Relaxed structures: V4CrCo

Films of V4CrCo with (110) faces were cut to different thicknesses. Each has the bulk's composition, and bare surfaces. The in-plane lattice was held at the bulk's, and all atoms relaxed.

The (110) surface of V4CrCo (P4/mmm), 4.1 Å film, relaxed in r2SCAN:
12
Lattice="8.7504 0 0 0 4.1041 0 0 0 15.0437" pbc="T T F"
V 2.966 2.052 6.511
V 5.785 2.052 6.511
V 1.441 0 6.61
V 7.31 0 6.61
Cr 0 2.052 6.624
Co 4.375 0 6.721
Co 4.375 2.052 8.323
Cr 0 0 8.42
V 1.441 2.052 8.433
V 7.31 2.052 8.433
V 2.966 0 8.532
V 5.785 0 8.532

The (110) surface of V4CrCo (P4/mmm), 4.1 Å film, relaxed in PBEsol:
12
Lattice="8.6615 0 0 0 4.0874 0 0 0 15.0437" pbc="T T F"
V 2.925 2.044 6.517
V 5.736 2.044 6.517
V 1.43 0 6.607
V 7.231 0 6.607
Cr 0 2.044 6.641
Co 4.331 0 6.712
Co 4.331 2.044 8.331
Cr 0 0 8.403
V 1.43 2.044 8.437
V 7.231 2.044 8.437
V 2.925 0 8.526
V 5.736 0 8.526

The (110) surface of V4CrCo (P4/mmm), 4.1 Å film, relaxed in r2SCAN+rVV10:
12
Lattice="8.7272 0 0 0 4.0945 0 0 0 15.0437" pbc="T T F"
V 2.958 2.047 6.504
V 5.769 2.047 6.504
V 1.438 0 6.607
V 7.289 0 6.607
Cr 0 2.047 6.621
Co 4.364 0 6.721
Co 4.364 2.047 8.323
Cr 0 0 8.423
V 1.438 2.047 8.437
V 7.289 2.047 8.437
V 2.958 0 8.54
V 5.769 0 8.54

The (110) surface of V4CrCo (P4/mmm), 6.1 Å film, spin-polarized, relaxed in r2SCAN (doubtful):
18
Lattice="8.7504 0 0 0 4.1041 0 0 0 17.0875" pbc="T T F"
V 1.452 0 6.377
V 7.298 0 6.377
Cr 0 2.052 6.487
V 2.963 2.052 6.491
V 5.787 2.052 6.491
Co 4.375 0 6.7
Cr 0 0 8.544
V 2.95 0 8.544
V 5.801 0 8.544
V 1.498 2.052 8.544
Co 4.375 2.052 8.544
V 7.253 2.052 8.544
Co 4.375 0 10.387
Cr 0 2.052 10.601
V 2.963 2.052 10.596
V 5.787 2.052 10.596
V 1.452 0 10.71
V 7.298 0 10.71

The (110) surface of V4CrCo (P4/mmm), 6.1 Å film, spin-polarized, relaxed in PBEsol:
18
Lattice="8.6615 0 0 0 4.0874 0 0 0 17.0875" pbc="T T F"
V 1.393 0 6.521
V 7.269 0 6.521
V 2.912 2.044 6.503
V 5.749 2.044 6.503
Cr 0 2.044 6.583
Co 4.331 0 6.728
Cr 0 0 8.544
V 2.908 0 8.544
V 5.754 0 8.544
V 1.452 2.044 8.544
Co 4.331 2.044 8.544
V 7.21 2.044 8.544
Co 4.331 0 10.359
Cr 0 2.044 10.504
V 1.393 0 10.567
V 7.269 0 10.567
V 2.912 2.044 10.584
V 5.749 2.044 10.584

The (110) surface of V4CrCo (P4/mmm), 6.1 Å film, spin-polarized, relaxed in r2SCAN+rVV10 (doubtful):
18
Lattice="8.7272 0 0 0 4.0945 0 0 0 17.0875" pbc="T T F"
V 1.449 0 6.384
V 7.278 0 6.384
Cr 0 2.047 6.492
V 2.956 2.047 6.492
V 5.771 2.047 6.492
Co 4.364 0 6.705
Cr 0 0 8.544
V 2.94 0 8.544
V 5.787 0 8.544
V 1.491 2.047 8.544
Co 4.364 2.047 8.544
V 7.236 2.047 8.544
Co 4.364 0 10.382
Cr 0 2.047 10.596
V 2.956 2.047 10.595
V 5.771 2.047 10.595
V 1.449 0 10.703
V 7.278 0 10.703

The (110) surface of V4CrCo (P4/mmm), 8.2 Å film, relaxed in r2SCAN:
24
Lattice="8.7504 0 0 0 4.1041 0 0 0 19.1312" pbc="T T F"
V 1.411 0 6.532
V 7.339 0 6.532
V 2.953 2.052 6.521
V 5.797 2.052 6.521
Cr 0 2.052 6.556
Co 4.375 0 6.739
Cr 0 0 8.509
V 2.936 0 8.525
V 5.814 0 8.525
V 1.445 2.052 8.516
V 7.306 2.052 8.516
Co 4.375 2.052 8.611
Co 4.375 0 10.52
V 1.445 0 10.615
V 7.306 0 10.615
Cr 0 2.052 10.622
V 2.936 2.052 10.606
V 5.814 2.052 10.606
Co 4.375 2.052 12.392
Cr 0 0 12.575
V 2.953 0 12.611
V 5.797 0 12.611
V 1.411 2.052 12.599
V 7.339 2.052 12.599

The (110) surface of V4CrCo (P4/mmm), 8.2 Å film, relaxed in PBEsol:
24
Lattice="8.6615 0 0 0 4.0874 0 0 0 19.1312" pbc="T T F"
V 1.404 0 6.539
V 7.258 0 6.539
V 2.916 2.044 6.538
V 5.746 2.044 6.538
Cr 0 2.044 6.593
Co 4.331 0 6.728
Cr 0 0 8.519
V 2.906 0 8.527
V 5.755 0 8.527
V 1.436 2.044 8.526
V 7.226 2.044 8.526
Co 4.331 2.044 8.617
Co 4.331 0 10.514
V 1.436 0 10.605
V 7.226 0 10.605
Cr 0 2.044 10.612
V 2.906 2.044 10.604
V 5.755 2.044 10.604
Co 4.331 2.044 12.403
Cr 0 0 12.538
V 2.916 0 12.593
V 5.746 0 12.593
V 1.404 2.044 12.592
V 7.258 2.044 12.592

The (110) surface of V4CrCo (P4/mmm), 8.2 Å film, relaxed in r2SCAN+rVV10:
24
Lattice="8.7272 0 0 0 4.0945 0 0 0 19.1312" pbc="T T F"
V 1.409 0 6.532
V 7.318 0 6.532
V 2.946 2.047 6.52
V 5.781 2.047 6.52
Cr 0 2.047 6.558
Co 4.364 0 6.744
Cr 0 0 8.512
V 2.927 0 8.528
V 5.8 0 8.528
V 1.44 2.047 8.519
V 7.287 2.047 8.519
Co 4.364 2.047 8.613
Co 4.364 0 10.518
V 1.44 0 10.612
V 7.287 0 10.612
Cr 0 2.047 10.619
V 2.927 2.047 10.603
V 5.8 2.047 10.603
Co 4.364 2.047 12.387
Cr 0 0 12.573
V 2.946 0 12.611
V 5.781 0 12.611
V 1.409 2.047 12.599
V 7.318 2.047 12.599
